Relaxed structures: SnSi4CGe4

Hydrostatic pressure was applied to SnSi4CGe4. The atoms and the lattice relaxed at each pressure.

SnSi4CGe4 (R3m), unstable to distortion according to a learned potential, relaxed in LDA (VASP):
{"group": "R3m", "cell": {"a": 3.809, "c": 47.353}, "sites": [["C", "3a", 0, 0, 0.8484], ["Ge", "3a", 0, 0, 0.0565], ["Ge", "3a", 0, 0, 0.2423], ["Ge", "3a", 0, 0, 0.4574], ["Ge", "3a", 0, 0, 0.6428], ["Si", "3a", 0, 0, 0.1921], ["Si", "3a", 0, 0, 0.4073], ["Si", "3a", 0, 0, 0.593], ["Si", "3a", 0, 0, 0.8085], ["Sn", "3a", 0, 0, 0.0017]]}

SnSi4CGe4 (R3m), unstable to distortion according to a learned potential, relaxed in LAK (VASP):
{"group": "R3m", "cell": {"a": 3.908, "c": 48.283}, "sites": [["C", "3a", 0, 0, 0.1522], ["Ge", "3a", 0, 0, 0.3571], ["Ge", "3a", 0, 0, 0.5426], ["Ge", "3a", 0, 0, 0.7573], ["Ge", "3a", 0, 0, 0.9432], ["Si", "3a", 0, 0, 0.1916], ["Si", "3a", 0, 0, 0.4068], ["Si", "3a", 0, 0, 0.5928], ["Si", "3a", 0, 0, 0.8075], ["Sn", "3a", 0, 0, 0.9988]]}

SnSi4CGe4 (R3m), unstable to distortion according to a learned potential, relaxed in PBE (CP2K):
{"group": "R3m", "cell": {"a": 3.894, "c": 48.223}, "sites": [["C", "3a", 0, 0, 0.152], ["Ge", "3a", 0, 0, 0.3571], ["Ge", "3a", 0, 0, 0.5425], ["Ge", "3a", 0, 0, 0.7576], ["Ge", "3a", 0, 0, 0.9432], ["Si", "3a", 0, 0, 0.1914], ["Si", "3a", 0, 0, 0.407], ["Si", "3a", 0, 0, 0.5926], ["Si", "3a", 0, 0, 0.8079], ["Sn", "3a", 0, 0, 0.9987]]}

SnSi4CGe4 (R3m), at 3 GPa, relaxed in LDA (VASP):
{"group": "R3m", "cell": {"a": 3.761, "c": 46.945}, "sites": [["C", "3a", 0, 0, 0.1513], ["Ge", "3a", 0, 0, 0.3574], ["Ge", "3a", 0, 0, 0.5426], ["Ge", "3a", 0, 0, 0.758], ["Ge", "3a", 0, 0, 0.9435], ["Si", "3a", 0, 0, 0.1914], ["Si", "3a", 0, 0, 0.4071], ["Si", "3a", 0, 0, 0.5926], ["Si", "3a", 0, 0, 0.8081], ["Sn", "3a", 0, 0, 0.9981]]}

SnSi4CGe4 (R3m), at 3 GPa, relaxed in LAK (VASP):
{"group": "R3m", "cell": {"a": 3.858, "c": 47.812}, "sites": [["C", "3a", 0, 0, 0.8481], ["Ge", "3a", 0, 0, 0.0567], ["Ge", "3a", 0, 0, 0.2425], ["Ge", "3a", 0, 0, 0.4574], ["Ge", "3a", 0, 0, 0.6428], ["Si", "3a", 0, 0, 0.1924], ["Si", "3a", 0, 0, 0.4072], ["Si", "3a", 0, 0, 0.5931], ["Si", "3a", 0, 0, 0.8085], ["Sn", "3a", 0, 0, 0.0014]]}

SnSi4CGe4 (R3m), at 3 GPa, relaxed in PBE (CP2K):
{"group": "R3m", "cell": {"a": 3.841, "c": 47.703}, "sites": [["C", "3a", 0, 0, 0.1517], ["Ge", "3a", 0, 0, 0.3573], ["Ge", "3a", 0, 0, 0.5425], ["Ge", "3a", 0, 0, 0.7577], ["Ge", "3a", 0, 0, 0.9433], ["Si", "3a", 0, 0, 0.1914], ["Si", "3a", 0, 0, 0.407], ["Si", "3a", 0, 0, 0.5926], ["Si", "3a", 0, 0, 0.8079], ["Sn", "3a", 0, 0, 0.9985]]}

SnSi4CGe4 (R3m), at 6 GPa, relaxed in LDA (VASP):
{"group": "R3m", "cell": {"a": 3.717, "c": 46.607}, "sites": [["C", "3a", 0, 0, 0.1511], ["Ge", "3a", 0, 0, 0.3577], ["Ge", "3a", 0, 0, 0.5426], ["Ge", "3a", 0, 0, 0.7582], ["Ge", "3a", 0, 0, 0.9435], ["Si", "3a", 0, 0, 0.1912], ["Si", "3a", 0, 0, 0.4072], ["Si", "3a", 0, 0, 0.5924], ["Si", "3a", 0, 0, 0.8082], ["Sn", "3a", 0, 0, 0.9978]]}

SnSi4CGe4 (R3m), at 6 GPa, relaxed in LAK (VASP):
{"group": "R3m", "cell": {"a": 3.813, "c": 47.41}, "sites": [["C", "3a", 0, 0, 0.1517], ["Ge", "3a", 0, 0, 0.3574], ["Ge", "3a", 0, 0, 0.5427], ["Ge", "3a", 0, 0, 0.7577], ["Ge", "3a", 0, 0, 0.9433], ["Si", "3a", 0, 0, 0.1915], ["Si", "3a", 0, 0, 0.407], ["Si", "3a", 0, 0, 0.5927], ["Si", "3a", 0, 0, 0.8077], ["Sn", "3a", 0, 0, 0.9984]]}

SnSi4CGe4 (R3m), at 6 GPa, relaxed in PBE (CP2K):
{"group": "R3m", "cell": {"a": 3.794, "c": 47.28}, "sites": [["C", "3a", 0, 0, 0.1514], ["Ge", "3a", 0, 0, 0.3574], ["Ge", "3a", 0, 0, 0.5426], ["Ge", "3a", 0, 0, 0.7579], ["Ge", "3a", 0, 0, 0.9433], ["Si", "3a", 0, 0, 0.1913], ["Si", "3a", 0, 0, 0.4071], ["Si", "3a", 0, 0, 0.5926], ["Si", "3a", 0, 0, 0.808], ["Sn", "3a", 0, 0, 0.9983]]}

SnSi4CGe4 (R3m), at 9 GPa, relaxed in LDA (VASP):
{"group": "R3m", "cell": {"a": 3.679, "c": 46.321}, "sites": [["C", "3a", 0, 0, 0.8491], ["Ge", "3a", 0, 0, 0.0565], ["Ge", "3a", 0, 0, 0.2416], ["Ge", "3a", 0, 0, 0.4573], ["Ge", "3a", 0, 0, 0.6421], ["Si", "3a", 0, 0, 0.1917], ["Si", "3a", 0, 0, 0.4077], ["Si", "3a", 0, 0, 0.5927], ["Si", "3a", 0, 0, 0.8089], ["Sn", "3a", 0, 0, 0.0024]]}

SnSi4CGe4 (R3m), at 9 GPa, relaxed in LAK (VASP):
{"group": "R3m", "cell": {"a": 3.775, "c": 47.068}, "sites": [["C", "3a", 0, 0, 0.1515], ["Ge", "3a", 0, 0, 0.3575], ["Ge", "3a", 0, 0, 0.5427], ["Ge", "3a", 0, 0, 0.7578], ["Ge", "3a", 0, 0, 0.9433], ["Si", "3a", 0, 0, 0.1914], ["Si", "3a", 0, 0, 0.407], ["Si", "3a", 0, 0, 0.5926], ["Si", "3a", 0, 0, 0.8078], ["Sn", "3a", 0, 0, 0.9982]]}

SnSi4CGe4 (R3m), at 9 GPa, relaxed in PBE (CP2K):
{"group": "R3m", "cell": {"a": 3.751, "c": 46.931}, "sites": [["C", "3a", 0, 0, 0.1512], ["Ge", "3a", 0, 0, 0.3577], ["Ge", "3a", 0, 0, 0.5426], ["Ge", "3a", 0, 0, 0.7581], ["Ge", "3a", 0, 0, 0.9433], ["Si", "3a", 0, 0, 0.1912], ["Si", "3a", 0, 0, 0.4072], ["Si", "3a", 0, 0, 0.5924], ["Si", "3a", 0, 0, 0.8082], ["Sn", "3a", 0, 0, 0.9981]]}
